Orthorhombic IrSiGe from first principles

This crystal was built from PtGe2 (Pnnm) by replacing 50% of the Ge by Si in an ordered pattern, then replacing Pt by Ir.

How was it computed?
We optimised the atoms and lattice with plane-wave r2SCAN in our DFT code, keeping the symmetry. For comparison we relaxed it with the hybrid HSE06 (our DFT code), PBEsol (our DFT code) and the machine-learned potential PET-OMat-S.

Computing times, on virtual CPUs of a shared AMD EPYC server
Method | k-points | One run
r2SCAN (our DFT code) | 7×6×13 | 1.7 min on 1 CPU
r2SCAN (VASP) | 7×6×13 | not given
PBEsol (our DFT code) | 7×6×13 | 61 s on 1 CPU
r2SCAN (our DFT code, second run) | 7×6×13 | 44 s on 1 CPU
OFR2 (VASP) | 7×6×13 | not given
HSE12 (our DFT code) | 6×5×11 | 90 s on 4 CPUs
HSE06 (our DFT code) | 6×5×11 | 86 s on 4 CPUs
PET-OMat-S | n/a | under 1 s on 1 CPU
One run is the wall time to compute the 6-atom cell from scratch, at fixed geometry with those k-points, plus any analysis of its bands, orbitals and charges, which differs between methods.

HSE06 tends to make a metal's bands too wide and its moments too large, so a GGA is often nearer to measurement. The density of states is a broadened average over interpolated bands, and can be 20% or more from the value at the Fermi level itself.

Where are the atoms?
data_IrSiGe
_symmetry_space_group_name_H-M 'Pmn21'
_symmetry_Int_Tables_number 31
_cell_length_a 2.859
_cell_length_b 5.795
_cell_length_c 5.919
_cell_angle_alpha 90
_cell_angle_beta 90
_cell_angle_gamma 90
loop_
_atom_site_label
_atom_site_fract_x
_atom_site_fract_y
_atom_site_fract_z
Si1 0 0.9369 0.3765
Ge1 0 0.582 0.6114
Ir1 0 0.7639 0.012

What does the calculation predict?
Property | Method and value
Formation energy (eV/atom) | r2SCAN gives −0.332, HSE06 gives −0.428, PBEsol gives −0.373, PET-OMat-S gives −0.340
Volume per atom (Å³) | r2SCAN gives 16.35, HSE06 gives 16.13, PBEsol gives 16.13, PET-OMat-S gives 16.61
Bulk modulus (GPa) | HSE06 gives 170, PBEsol gives 164, PET-OMat-S gives 148
Density of states at E_F (states/eV per atom) | r2SCAN gives 0.32, HSE06 gives 0.26, PBEsol gives 0.33
Shear modulus (GPa) | HSE06 gives 90, PBEsol gives 76, PET-OMat-S gives 65
Debye temperature from elasticity (K) | HSE06 gives 393, PBEsol gives 362, PET-OMat-S gives 336

It has no band gap in r2SCAN, and the states at the Fermi level are mainly Ge p and Ir d. It has none in HSE12 or HSE06 either.

What is known of its stability?
At 0 K, r2SCAN finds no imaginary vibration at the zone centre.